Relaxed structures: Ru3Rh4Co

In Ru3Rh4Co, every Rh atom was replaced by Cu or Ir. Each began in the structure of Ru3Rh4Co, and the atoms and the lattice relaxed within its symmetry.

Ru3Rh4Co (Amm2), spin-polarized, relaxed in PBEsol (GPAW):
{"group": "Amm2", "cell": {"a": 3.748, "b": 7.482, "c": 7.477}, "sites": [["Co", "2b", 0.5, 0, 0.2471], ["Rh", "2a", 0, 0, 0.4952], ["Rh", "2b", 0.5, 0, 0.7519], ["Rh", "4e", 0.5, 0.2477, 0.0004], ["Ru", "2a", 0, 0, 0.007], ["Ru", "4d", 0, 0.244, 0.249]]}

Ru3Cu4Co (Amm2), relaxed in r2SCAN (VASP):
{"group": "Amm2", "cell": {"a": 4.214, "b": 5.183, "c": 8.976}, "sites": [["Co", "2b", 0.5, 0, 0.2084], ["Cu", "2a", 0, 0, 0.5416], ["Cu", "2b", 0.5, 0, 0.7066], ["Cu", "4e", 0.5, 0.2475, 0.4592], ["Ru", "2a", 0, 0, 0.0425], ["Ru", "4d", 0, 0.2491, 0.2913]]}

Ru3Cu4Co (started in Amm2), relaxed in PBEsol (GPAW) (doubtful: it relaxed to a cell whose proportions differ from the given one's by over 8%):
{"group": "P-6m2", "cell": {"a": 5.162, "c": 4.197}, "sites": [["Co", "1b", 0, 0, 0.5], ["Cu", "1c", "1/3", "2/3", 0], ["Cu", "3k", 0.0027, 0.5013, 0.5], ["Ru", "3j", 0.3313, 0.1657, 0]]}

Ru3Ir4Co (Amm2), relaxed in PBEsol (GPAW):
{"group": "Amm2", "cell": {"a": 3.762, "b": 7.534, "c": 7.52}, "sites": [["Co", "2b", 0.5, 0, 0.2493], ["Ir", "2a", 0, 0, 0.4947], ["Ir", "2b", 0.5, 0, 0.7516], ["Ir", "4e", 0.5, 0.2483, 0.0005], ["Ru", "2a", 0, 0, 0.005], ["Ru", "4d", 0, 0.2452, 0.2491]]}

Ru3Cu4Co (Amm2), held on the lattice of Ru3Rh4Co, spin-polarized, relaxed in r2SCAN (VASP):
{"group": "Amm2", "cell": {"a": 3.774, "b": 7.537, "c": 7.549}, "sites": [["Co", "2b", 0.5, 0, 0.244], ["Cu", "2a", 0, 0, 0.5081], ["Cu", "2b", 0.5, 0, 0.7478], ["Cu", "4e", 0.5, 0.2453, 0.4995], ["Ru", "2a", 0, 0, 0.9966], ["Ru", "4d", 0, 0.2404, 0.2523]]}

Ru3Cu4Co (Amm2), held on the lattice of Ru3Rh4Co, spin-polarized, relaxed in PBEsol (GPAW):
{"group": "Amm2", "cell": {"a": 3.748, "b": 7.482, "c": 7.477}, "sites": [["Co", "2b", 0.5, 0, 0.2377], ["Cu", "2a", 0, 0, 0.509], ["Cu", "2b", 0.5, 0, 0.7474], ["Cu", "4e", 0.5, 0.2472, 0.5003], ["Ru", "2a", 0, 0, 0.9953], ["Ru", "4d", 0, 0.2392, 0.255]]}
